Relaxed structures: Ge3Si3N8

In Ge3Si3N8, one Si atom in 6 (site 2 of 2) was replaced by B, Al or Ga. All runs used one cell of 28 atoms, in which the atoms and the lattice relaxed.

B substituting for Si (site 2 of 2) in Ge3Si3N8 (C2), 1 in 6, spin-polarized, relaxed in PBE (Quantum ESPRESSO):
28
Lattice="-4.6331 0 -4.6715 0 6.6103 0 4.7147 0 -4.7537" pbc="T T T"
N -0.855 0.239 -8.299
N -1.124 3.034 -8.011
Ge 0.653 3.306 -7.609
Ge -0.548 0.087 -6.431
N 1.227 6.302 -6.131
N 3.257 1.828 -5.893
N 0.878 3.459 -5.751
N -1.407 5.162 -5.84
N 3.531 4.812 -5.599
N -1.056 1.602 -5.471
Si 1.782 4.893 -5.274
Si -2.799 1.667 -5.222
B 0.041 2.511 -4.713
Si 2.881 1.667 -4.203
Si -1.701 4.893 -4.151
N 1.138 1.602 -3.955
N -3.45 4.812 -3.827
N -0.796 3.459 -3.675
N 1.489 5.162 -3.585
N -3.175 1.828 -3.532
N -1.146 6.302 -3.294
Ge 0.63 0.087 -2.994
Ge 2.357 4.087 -2.377
Ge -2.317 0.725 -2.336
Ge -0.572 3.306 -1.817
N 1.206 3.034 -1.414
N 0.936 0.239 -1.126
Si 0 5.832 0

Al substituting for Si (site 2 of 2) in Ge3Si3N8 (C2), 1 in 6, spin-polarized, relaxed in PBE (Quantum ESPRESSO):
28
Lattice="-4.6905 0 -4.6945 0 6.7552 0 4.7796 0 -4.7834" pbc="T T T"
N -0.799 0.217 -8.341
N -1.093 3.088 -8.042
Ge 0.723 3.42 -7.744
Ge -0.573 6.754 -6.488
N 1.252 6.5 -6.166
N 3.3 1.879 -5.881
N 1.046 3.655 -5.942
N -1.431 5.221 -5.854
N -1.215 1.502 -5.632
N 3.594 4.957 -5.589
Si -2.914 1.652 -5.314
Si 1.851 5.07 -5.343
Al 0.045 2.595 -4.739
Si 3.003 1.652 -4.164
Si -1.762 5.07 -4.135
N -3.505 4.957 -3.889
N 1.304 1.502 -3.846
N -3.211 1.879 -3.597
N 1.52 5.221 -3.623
N -0.957 3.655 -3.536
N -1.162 6.5 -3.312
Ge 0.662 6.754 -2.99
Ge 2.39 4.127 -2.392
Ge -2.345 0.809 -2.347
Ge -0.633 3.42 -1.734
N 1.182 3.088 -1.436
N 0.888 0.217 -1.137
Si 0 5.968 0

Ga substituting for Si (site 2 of 2) in Ge3Si3N8 (C2), 1 in 6, spin-polarized, relaxed in PBE (Quantum ESPRESSO):
28
Lattice="-4.6969 0 -4.6954 0 6.7889 0 4.7859 0 -4.7841" pbc="T T T"
N -0.789 0.215 -8.342
N -1.088 3.099 -8.038
Ge 0.731 3.443 -7.761
Ge -0.572 6.77 -6.493
N 1.256 6.542 -6.164
N 1.071 3.7 -5.97
N 3.301 1.894 -5.876
N -1.431 5.239 -5.857
N -1.245 1.479 -5.658
N 3.6 4.987 -5.582
Si -2.935 1.654 -5.324
Si 1.859 5.11 -5.343
Ga 0.044 2.606 -4.74
Si 3.024 1.654 -4.156
Si -1.77 5.11 -4.137
N -3.511 4.987 -3.898
N 1.334 1.479 -3.822
N -3.212 1.894 -3.604
N 1.52 5.239 -3.622
N -0.982 3.7 -3.509
N -1.167 6.542 -3.316
Ge 0.661 6.77 -2.986
Ge 2.393 4.14 -2.392
Ge -2.348 0.824 -2.348
Ge -0.642 3.443 -1.718
N 1.177 3.099 -1.442
N 0.878 0.215 -1.137
Si 0 5.999 0
